Relaxed structures: Nb2AsP

Shear strain was applied to Nb2AsP between [100] and [010]. The strain is the decrease of the right angle between them, in hundredths of a radian. Indices refer to the conventional cell of the ordered crystal (Pc). On the tetragonal axes of the simpler crystal in which P and As aren't told apart, [010] is of the type <110> and [100] is of the type <110>. Only the atoms relaxed in the strained cells.

Nb2AsP (Pc), relaxed in vdW-DF3-opt1 (Quantum ESPRESSO):
{"group": "Pc", "cell": {"a": 4.805, "b": 4.805, "c": 6.237, "beta": 112.65}, "sites": [["As", "2a", 0.9138, 0.1227, 0.333], ["Nb", "2a", 0.0063, 0.3802, 0], ["Nb", "2a", 0.4941, 0.1313, 0.4992], ["P", "2a", 0.4205, 0.373, 0.8373]]}

Nb2AsP (Pc), relaxed in r2SCAN+D3(BJ) (our DFT code):
{"group": "Pc", "cell": {"a": 4.788, "b": 4.787, "c": 6.241, "beta": 112.53}, "sites": [["As", "2a", 0.9141, 0.1228, 0.3329], ["Nb", "2a", 0.0059, 0.3799, 0.0002], ["Nb", "2a", 0.4947, 0.1307, 0.4997], ["P", "2a", 0.42, 0.3733, 0.8367]]}

Nb2AsP (Pc), relaxed in B3LYP (our DFT code):
{"group": "Pc", "cell": {"a": 4.842, "b": 4.841, "c": 6.335, "beta": 112.44}, "sites": [["As", "2a", 0.9141, 0.123, 0.3327], ["Nb", "2a", 0.0061, 0.3797, 0.0006], ["Nb", "2a", 0.495, 0.1307, 0.4999], ["P", "2a", 0.4196, 0.3735, 0.8363]]}

Nb2AsP (Pc), relaxed in HSE06 (our DFT code):
{"group": "Pc", "cell": {"a": 4.786, "b": 4.786, "c": 6.219, "beta": 112.61}, "sites": [["As", "2a", 0.9142, 0.1229, 0.3331], ["Nb", "2a", 0.0057, 0.3797, 0.0001], ["Nb", "2a", 0.4947, 0.1307, 0.4995], ["P", "2a", 0.4201, 0.3733, 0.8368]]}

Nb2AsP (Pc), +1.8% shear strain between [100] and [010], relaxed in r2SCAN (our DFT code):
8
Lattice="4.8092 0.0433 0 0.0433 4.8086 0 -2.4015 -0.0216 5.8042" pbc="T T T"
Nb 0.045 1.828 0.006
Nb 2.417 4.201 0.003
As 3.602 0.624 1.927
P 1.238 3.023 1.951
Nb 1.185 0.638 2.897
Nb -1.146 2.972 2.901
As 2.434 4.24 4.838
P 0.026 1.795 4.857

Nb2AsP (Pc), +1.8% shear strain between [100] and [010], relaxed in PBEsol (our DFT code):
8
Lattice="4.7819 0.043 -0.0007 0.043 4.7814 0 -2.3888 -0.0215 5.7216" pbc="T T T"
Nb 0.046 1.818 0.003
As 3.58 0.619 1.901
P 1.233 3.008 1.927
Nb 1.177 0.637 2.851
Nb -1.14 2.955 2.856
P 0.027 1.783 4.793
As 2.418 4.217 4.771
Nb 0.013 4.154 5.72

Nb2AsP (Pc), +1.8% shear strain between [100] and [010], relaxed in r2SCAN+D3(BJ) (our DFT code):
8
Lattice="4.7878 0.0431 0.0001 0.0431 4.7873 0 -2.3908 -0.0215 5.7643" pbc="T T T"
Nb 0.045 1.82 0.005
Nb 2.406 4.182 0.002
As 3.586 0.621 1.915
P 1.233 3.01 1.939
Nb 1.18 0.635 2.876
Nb -1.141 2.959 2.88
P 0.027 1.786 4.825
As 2.423 4.221 4.805

Nb2AsP (Pc), +1.8% shear strain between [100] and [010], relaxed in B3LYP (our DFT code):
8
Lattice="4.842 0.0436 -0.0003 0.0436 4.8414 0 -2.4182 -0.0218 5.855" pbc="T T T"
Nb 0.045 1.839 0.007
Nb 2.434 4.23 0.003
As 3.627 0.629 1.944
P 1.246 3.044 1.967
Nb 1.194 0.643 2.923
Nb -1.155 2.993 2.928
P 0.026 1.808 4.898
As 2.451 4.268 4.879

Nb2AsP (Pc), +1.8% shear strain between [100] and [010], relaxed in HSE06 (our DFT code):
8
Lattice="4.7863 0.0431 -0.0002 0.0431 4.7858 0 -2.3903 -0.0215 5.7415" pbc="T T T"
Nb 0.044 1.818 0.004
Nb 2.406 4.181 0.001
As 3.585 0.621 1.908
P 1.232 3.01 1.931
Nb 1.18 0.635 2.864
Nb -1.142 2.959 2.868
P 0.027 1.786 4.807
As 2.422 4.22 4.788

Nb2AsP (Pc), +3.6% shear strain between [100] and [010], relaxed in r2SCAN (our DFT code):
8
Lattice="4.8092 0.0866 0 0.0866 4.8086 0 -2.4015 -0.0432 5.8042" pbc="T T T"
Nb 0.062 1.829 0.01
Nb 2.454 4.222 0.007
As 3.608 0.657 1.924
P 1.266 3.033 1.949
Nb 1.191 0.648 2.893
Nb -1.121 2.963 2.898
As 2.472 4.262 4.842
P 0.043 1.795 4.858

Nb2AsP (Pc), +3.6% shear strain between [100] and [010], relaxed in PBEsol (our DFT code):
8
Lattice="4.7819 0.0861 -0.0007 0.0861 4.7814 0 -2.3888 -0.043 5.7216" pbc="T T T"
Nb 0.064 1.819 0.007
Nb 2.439 4.195 0.003
As 3.586 0.653 1.896
P 1.259 3.018 1.925
Nb 1.183 0.645 2.846
Nb -1.114 2.946 2.852
P 0.044 1.782 4.795
As 2.455 4.24 4.776

Nb2AsP (Pc), +3.6% shear strain between [100] and [010], relaxed in r2SCAN+D3(BJ) (our DFT code):
8
Lattice="4.7878 0.0862 0.0001 0.0862 4.7873 0 -2.3908 -0.043 5.7643" pbc="T T T"
Nb 0.061 1.821 0.009
Nb 2.443 4.203 0.006
As 3.592 0.654 1.911
P 1.26 3.02 1.937
Nb 1.186 0.645 2.872
Nb -1.116 2.95 2.877
P 0.043 1.786 4.826
As 2.461 4.244 4.81

Nb2AsP (Pc), +3.6% shear strain between [100] and [010], relaxed in B3LYP (our DFT code):
8
Lattice="4.842 0.0872 -0.0003 0.0872 4.8414 0 -2.4182 -0.0435 5.855" pbc="T T T"
Nb 0.062 1.84 0.011
Nb 2.472 4.251 0.007
As 3.632 0.662 1.941
P 1.273 3.054 1.966
Nb 1.2 0.652 2.919
Nb -1.129 2.984 2.925
P 0.042 1.807 4.899
As 2.489 4.29 4.882

Nb2AsP (Pc), +3.6% shear strain between [100] and [010], relaxed in HSE06 (our DFT code):
8
Lattice="4.7863 0.0862 -0.0002 0.0861 4.7858 0 -2.3903 -0.043 5.7415" pbc="T T T"
Nb 0.061 1.819 0.008
Nb 2.443 4.201 0.004
As 3.59 0.654 1.904
P 1.26 3.02 1.929
Nb 1.186 0.644 2.86
Nb -1.116 2.949 2.865
P 0.043 1.786 4.809
As 2.459 4.242 4.792

Nb2AsP (Pc), +5.4% shear strain between [100] and [010], relaxed in r2SCAN (our DFT code):
8
Lattice="4.8092 0.1298 0 0.1298 4.8086 0 -2.4015 -0.0648 5.8042" pbc="T T T"
Nb 0.079 1.829 0.014
Nb 2.492 4.242 0.011
As 3.613 0.691 1.92
P 1.292 3.044 1.947
Nb 1.197 0.657 2.889
Nb -1.095 2.953 2.894
As 2.51 4.285 4.846
P 0.059 1.794 4.86

Nb2AsP (Pc), +5.4% shear strain between [100] and [010], relaxed in PBEsol (our DFT code):
8
Lattice="4.7819 0.1291 -0.0007 0.1291 4.7814 0 -2.3888 -0.0645 5.7216" pbc="T T T"
Nb 0.082 1.821 0.011
Nb 2.476 4.214 0.007
As 3.591 0.686 1.892
P 1.286 3.028 1.923
Nb 1.189 0.654 2.841
Nb -1.089 2.936 2.849
P 0.06 1.782 4.797
As 2.493 4.262 4.781

Nb2AsP (Pc), +5.4% shear strain between [100] and [010], relaxed in vdW-DF3-opt1 (Quantum ESPRESSO):
8
Lattice="4.8049 0.1297 -0.0003 0.1297 4.8043 0 -2.3998 -0.0648 5.7571" pbc="T T T"
Nb 0.083 1.83 0.012
Nb 2.487 4.234 0.008
As 3.608 0.689 1.903
P 1.292 3.043 1.936
Nb 1.195 0.658 2.86
Nb -1.093 2.949 2.867
P 0.061 1.791 4.826
As 2.505 4.283 4.809

Nb2AsP (Pc), +5.4% shear strain between [100] and [010], relaxed in r2SCAN+D3(BJ) (our DFT code):
8
Lattice="4.7878 0.1293 0.0001 0.1293 4.7873 0 -2.3908 -0.0646 5.7643" pbc="T T T"
Nb 0.079 1.821 0.013
Nb 2.481 4.223 0.01
As 3.597 0.687 1.907
P 1.287 3.031 1.935
Nb 1.192 0.654 2.868
Nb -1.091 2.94 2.873
P 0.059 1.786 4.828
As 2.499 4.266 4.814

Nb2AsP (Pc), +5.4% shear strain between [100] and [010], relaxed in HSE06 (our DFT code):
8
Lattice="4.7863 0.1292 -0.0002 0.1292 4.7858 0 -2.3903 -0.0645 5.7415" pbc="T T T"
Nb 0.079 1.818 0.01
Nb 2.482 4.221 0.006
As 3.594 0.689 1.901
P 1.285 3.032 1.927
Nb 1.191 0.653 2.857
Nb -1.089 2.939 2.864
P 0.058 1.786 4.81
As 2.497 4.264 4.796
